Relaxed structures: MgCoF4

In MgCoF4, every Co atom was replaced by Fe, Ni or Cu. Each began in the structure of MgCoF4, and the atoms and the lattice relaxed within its symmetry.

MgCoF4 (Cmmm), spin-polarized, relaxed in PBEsol (VASP):
{"group": "Cmmm", "cell": {"a": 6.548, "b": 6.578, "c": 3.115}, "sites": [["Co", "2c", 0, 0.5, 0.5], ["F", "4h", 0.1937, 0, 0.5], ["F", "4i", 0, 0.3008, 0], ["Mg", "2a", 0, 0, 0]]}

MgNiF4 (Cmmm), spin-polarized, relaxed in PBEsol (VASP):
{"group": "Cmmm", "cell": {"a": 6.518, "b": 6.567, "c": 3.065}, "sites": [["F", "4h", 0.195, 0, 0.5], ["F", "4i", 0, 0.3031, 0], ["Mg", "2a", 0, 0, 0], ["Ni", "2c", 0, 0.5, 0.5]]}

MgCuF4 (Cmmm), spin-polarized, unstable to distortion according to a learned potential, relaxed in PBEsol (VASP):
{"group": "Cmmm", "cell": {"a": 6.47, "b": 6.548, "c": 3.137}, "sites": [["Cu", "2c", 0, 0.5, 0.5], ["F", "4h", 0.1943, 0, 0.5], ["F", "4i", 0, 0.3022, 0], ["Mg", "2a", 0, 0, 0]]}
